Relaxed structures: Rh5GaS8

In Rh5GaS8, one S atom in 16 (next to 1 Ga and 3 Rh) was replaced by N or Se. All runs used one cell of 28 atoms, in which the atoms and the lattice relaxed.

Rh5GaS8 (F222), relaxed in r2SCAN:
{"group": "F222", "cell": {"a": 9.423, "b": 10.096, "c": 10.1}, "sites": [["Ga", "4a", 0, 0, 0], ["Rh", "4d", 0.25, 0.25, 0.75], ["Rh", "16k", 0.1237, 0.1221, 0.3779], ["S", "16k", 0.1287, 0.1386, 0.1386], ["S", "16k", 0.1306, 0.1091, 0.609]]}

Rh5GaS8 (F222), relaxed in PBEsol:
{"group": "F222", "cell": {"a": 9.389, "b": 9.995, "c": 10.003}, "sites": [["Ga", "4a", 0, 0, 0], ["Rh", "4d", 0.25, 0.25, 0.75], ["Rh", "16k", 0.1232, 0.1221, 0.3777], ["S", "16k", 0.1295, 0.11, 0.6096], ["S", "16k", 0.1302, 0.1398, 0.1399]]}

Rh5GaS8 (F222), relaxed in r2SCAN+rVV10:
{"group": "F222", "cell": {"a": 9.365, "b": 10.074, "c": 10.078}, "sites": [["Ga", "4a", 0, 0, 0], ["Rh", "4c", 0.25, 0.25, 0.25], ["Rh", "16k", 0.1238, 0.1222, 0.6222], ["S", "16k", 0.1278, 0.1387, 0.8612], ["S", "16k", 0.1315, 0.109, 0.3911]]}

Rh5GaS8 (F222), relaxed in HSE06:
{"group": "F222", "cell": {"a": 9.323, "b": 10.09, "c": 10.095}, "sites": [["Ga", "4a", 0, 0, 0], ["Rh", "4d", 0.25, 0.25, 0.75], ["Rh", "16k", 0.1231, 0.1227, 0.3773], ["S", "16k", 0.1285, 0.1395, 0.1396], ["S", "16k", 0.1315, 0.1071, 0.607]]}

N substituting for S (next to 1 Ga and 3 Rh) in Rh5GaS8 (F222), 1 in 16, relaxed in r2SCAN:
28
Lattice="-5.006 0.001 -4.661 5.0004 0.0022 -4.6553 -0.0005 -10.0154 0.0029" pbc="T T T"
S -1.093 -6.128 -8.098
S 1.089 -3.923 -8.084
Rh -2.45 -7.542 -6.941
Rh 2.51 -2.542 -6.942
N 3.557 -8.576 -5.949
S 1.401 -6.422 -5.851
S -1.391 -3.603 -5.851
S 1.124 -1.088 -5.882
S -1.015 -8.914 -5.81
Rh 1.347 -8.787 -5.808
S -3.671 -1.324 -5.814
Rh -1.215 -1.193 -5.797
Ga 4.706 -9.724 -4.896
Ga 0 -5.012 -4.662
S -3.648 -8.638 -3.497
S -1.381 -6.425 -3.467
Rh -3.765 -6.257 -3.517
Rh 3.771 -3.787 -3.521
S 1.386 -3.62 -3.46
S 3.62 -1.328 -3.486
Rh 1.239 -1.233 -3.488
S 1.123 -8.919 -3.392
Rh -1.219 -8.79 -3.388
S -1.096 -1.095 -3.383
Rh -1.229 -6.382 -1.153
S 1.098 -6.139 -1.226
S -1.092 -4.002 -1.222
Rh 1.215 -3.789 -1.143

N substituting for S (next to 1 Ga and 3 Rh) in Rh5GaS8 (F222), 1 in 16, relaxed in PBEsol:
28
Lattice="-4.9625 0.01 -4.6387 4.9539 0.0001 -4.6297 0.0106 -9.9298 0.0103" pbc="T T T"
S -1.085 -6.068 -8.064
S 1.089 -3.883 -8.042
Rh -2.417 -7.468 -6.894
Rh 2.491 -2.526 -6.895
N 3.515 -8.489 -5.922
S -0.993 -8.824 -5.76
Rh 1.348 -8.711 -5.77
S 1.401 -6.374 -5.833
S -1.39 -3.546 -5.831
S -3.624 -1.316 -5.793
Rh -1.202 -1.178 -5.757
S 1.123 -1.08 -5.842
Ga 4.665 -9.647 -4.869
Ga 0.003 -4.959 -4.641
S -3.599 -8.552 -3.465
Rh -3.725 -6.194 -3.504
Rh 3.742 -3.748 -3.5
Rh 1.224 -1.222 -3.472
S 1.123 -8.834 -3.377
Rh -1.207 -8.713 -3.366
S -1.376 -6.376 -3.442
S 1.39 -3.572 -3.427
S 3.58 -1.331 -3.449
S -1.095 -1.087 -3.364
S 1.098 -6.09 -1.212
S -1.083 -3.977 -1.205
Rh -1.212 -6.331 -1.146
Rh 1.21 -3.754 -1.129

N substituting for S (next to 1 Ga and 3 Rh) in Rh5GaS8 (F222), 1 in 16, relaxed in r2SCAN+rVV10:
28
Lattice="-4.995 0.0021 -4.6335 4.9889 0.0053 -4.6273 -0.0025 -9.9928 0.0075" pbc="T T T"
S -1.092 -6.111 -8.042
S 1.086 -3.912 -8.027
Rh -2.443 -7.52 -6.894
Rh 2.505 -2.534 -6.901
N 3.544 -8.551 -5.905
S 1.121 -1.083 -5.852
S -1.012 -8.891 -5.775
Rh 1.342 -8.764 -5.77
S 1.397 -6.405 -5.806
S -1.391 -3.589 -5.807
S -3.664 -1.319 -5.766
Rh -1.214 -1.188 -5.761
Ga 4.689 -9.701 -4.861
Ga -0.003 -4.996 -4.631
S -3.641 -8.62 -3.48
S -1.381 -6.409 -3.454
Rh -3.758 -6.242 -3.494
Rh 3.761 -3.775 -3.498
S 3.613 -1.324 -3.471
Rh 1.237 -1.229 -3.465
S 1.12 -8.897 -3.363
Rh -1.218 -8.768 -3.363
S 1.383 -3.607 -3.446
S -1.093 -1.091 -3.355
S 1.094 -6.123 -1.224
S -1.091 -3.996 -1.22
Rh -1.228 -6.369 -1.145
Rh 1.212 -3.778 -1.134

N substituting for S (next to 1 Ga and 3 Rh) in Rh5GaS8 (F222), 1 in 16, relaxed in HSE06:
28
Lattice="-4.9963 -0.007 -4.6095 4.9989 0.0036 -4.6126 -0.0099 -10.0008 -0.0042" pbc="T T T"
S -1.072 -6.11 -8.004
S 1.076 -3.93 -7.997
Rh -2.449 -7.531 -6.873
Rh 2.506 -2.54 -6.872
N 3.539 -8.551 -5.9
S -1.006 -8.925 -5.766
Rh 1.342 -8.77 -5.752
S 1.415 -6.426 -5.796
S -1.397 -3.596 -5.792
S -3.654 -1.345 -5.754
S 1.104 -1.079 -5.833
Rh -1.223 -1.207 -5.736
Ga 4.685 -9.699 -4.859
Ga 0.003 -5.015 -4.617
S -3.634 -8.618 -3.461
Rh -3.754 -6.255 -3.482
Rh 3.763 -3.778 -3.492
S 3.607 -1.338 -3.458
Rh 1.241 -1.241 -3.459
S 1.106 -8.927 -3.355
Rh -1.228 -8.772 -3.374
S -1.39 -6.429 -3.433
S 1.393 -3.61 -3.432
S -1.079 -1.087 -3.345
S 1.084 -6.114 -1.228
S -1.074 -4.009 -1.22
Rh -1.234 -6.372 -1.14
Rh 1.221 -3.776 -1.131

Se substituting for S (next to 1 Ga and 3 Rh) in Rh5GaS8 (F222), 1 in 16, relaxed in r2SCAN:
28
Lattice="-5.0643 -0.0006 -4.7286 5.0628 0.0006 -4.7272 -0.0012 -10.1281 -0.0002" pbc="T T T"
Rh 1.23 -6.294 -8.288
Rh -1.237 -3.826 -8.28
S -1.11 -6.161 -8.225
S 1.1 -3.956 -8.223
S -1.142 -9.024 -5.997
S -3.639 -1.429 -5.958
S 1.092 -1.097 -5.964
Rh 1.194 -8.887 -5.901
Se 3.685 -8.744 -5.889
S 1.396 -6.46 -5.949
S -1.402 -3.669 -5.943
Rh -1.243 -1.246 -5.902
Ga -0.001 -5.068 -4.723
Ga -4.969 -0.091 -4.646
Rh -1.242 -8.89 -3.586
Rh 1.23 -1.233 -3.564
S 1.088 -9.022 -3.508
S -3.642 -8.723 -3.497
S -1.408 -6.463 -3.507
S 1.403 -3.659 -3.511
S 3.661 -1.427 -3.5
S -1.106 -1.095 -3.506
Rh 2.508 -7.588 -2.383
Rh -2.538 -2.513 -2.388
Rh -1.24 -6.256 -1.17
S 1.095 -6.158 -1.236
S -1.105 -3.924 -1.238
Rh 1.24 -3.824 -1.172

Se substituting for S (next to 1 Ga and 3 Rh) in Rh5GaS8 (F222), 1 in 16, relaxed in PBEsol:
28
Lattice="-5.0122 -0.0011 -4.7224 5.0037 0.0048 -4.7135 -0.0059 -10.0273 0.0037" pbc="T T T"
Rh 1.21 -6.232 -8.271
Rh -1.233 -3.789 -8.273
S -1.117 -6.107 -8.219
S 1.091 -3.905 -8.223
S -1.157 -8.927 -5.969
S -1.406 -3.62 -5.951
S -3.595 -1.427 -5.967
Rh 1.162 -8.791 -5.874
Se 3.632 -8.649 -5.881
S 1.386 -6.405 -5.948
Rh -1.238 -1.232 -5.887
S 1.082 -1.09 -5.934
Ga -0.01 -5.014 -4.713
Ga -4.908 -0.097 -4.626
Rh -1.227 -8.797 -3.587
Rh 1.217 -1.221 -3.562
S 1.088 -8.927 -3.505
S -3.592 -8.623 -3.465
S -1.408 -6.41 -3.478
S 1.392 -3.609 -3.488
S 3.604 -1.424 -3.475
S -1.106 -1.091 -3.519
Rh 2.476 -7.509 -2.375
Rh -2.518 -2.484 -2.386
Rh -1.231 -6.188 -1.159
S 1.092 -6.101 -1.213
S -1.11 -3.869 -1.225
Rh 1.221 -3.784 -1.165

Se substituting for S (next to 1 Ga and 3 Rh) in Rh5GaS8 (F222), 1 in 16, relaxed in r2SCAN+rVV10:
28
Lattice="-5.0515 -0.0008 -4.7027 5.0496 0.0014 -4.701 -0.0021 -10.1047 0.0004" pbc="T T T"
Rh 1.227 -6.28 -8.241
S -1.109 -6.145 -8.173
S 1.097 -3.947 -8.173
Rh -1.236 -3.817 -8.235
S -1.141 -9.005 -5.969
Rh 1.19 -8.865 -5.867
S 1.393 -6.447 -5.91
S -1.401 -3.66 -5.905
S -3.629 -1.427 -5.921
Rh -1.24 -1.244 -5.871
S 1.09 -1.094 -5.936
Se 3.674 -8.723 -5.847
Ga -0.003 -5.056 -4.698
Ga -4.954 -0.093 -4.618
Rh -1.239 -8.869 -3.565
S 1.086 -9.002 -3.48
S -3.632 -8.702 -3.482
S -1.406 -6.449 -3.493
S 1.398 -3.65 -3.499
S 3.65 -1.424 -3.487
Rh 1.228 -1.23 -3.544
S -1.103 -1.092 -3.482
Rh 2.502 -7.57 -2.369
Rh -2.533 -2.506 -2.377
Rh -1.238 -6.241 -1.164
S 1.093 -6.142 -1.235
S -1.105 -3.913 -1.238
Rh 1.236 -3.815 -1.168

Se substituting for S (next to 1 Ga and 3 Rh) in Rh5GaS8 (F222), 1 in 16, relaxed in HSE06:
28
Lattice="-5.0622 -0.0014 -4.6773 5.0625 0.0004 -4.6779 -0.0018 -10.1242 -0.0012" pbc="T T T"
Rh 1.237 -6.299 -8.206
Rh -1.243 -3.819 -8.197
S -1.087 -6.14 -8.132
S 1.08 -3.978 -8.13
S -1.119 -9.044 -5.94
S 1.407 -6.469 -5.885
S -1.411 -3.66 -5.879
S -3.629 -1.436 -5.892
S 1.075 -1.077 -5.907
Rh 1.205 -8.879 -5.832
Se 3.674 -8.73 -5.829
Rh -1.247 -1.254 -5.833
Ga 0 -5.068 -4.674
Ga -4.971 -0.088 -4.596
Rh -1.248 -8.881 -3.553
S 1.067 -9.04 -3.465
S -3.634 -8.712 -3.461
S -1.417 -6.469 -3.472
S 1.412 -3.649 -3.475
S 3.651 -1.434 -3.463
Rh 1.237 -1.238 -3.53
S -1.084 -1.073 -3.462
Rh 2.508 -7.587 -2.363
Rh -2.536 -2.511 -2.372
Rh -1.246 -6.261 -1.151
S 1.075 -6.136 -1.229
S -1.085 -3.941 -1.23
Rh 1.246 -3.817 -1.154
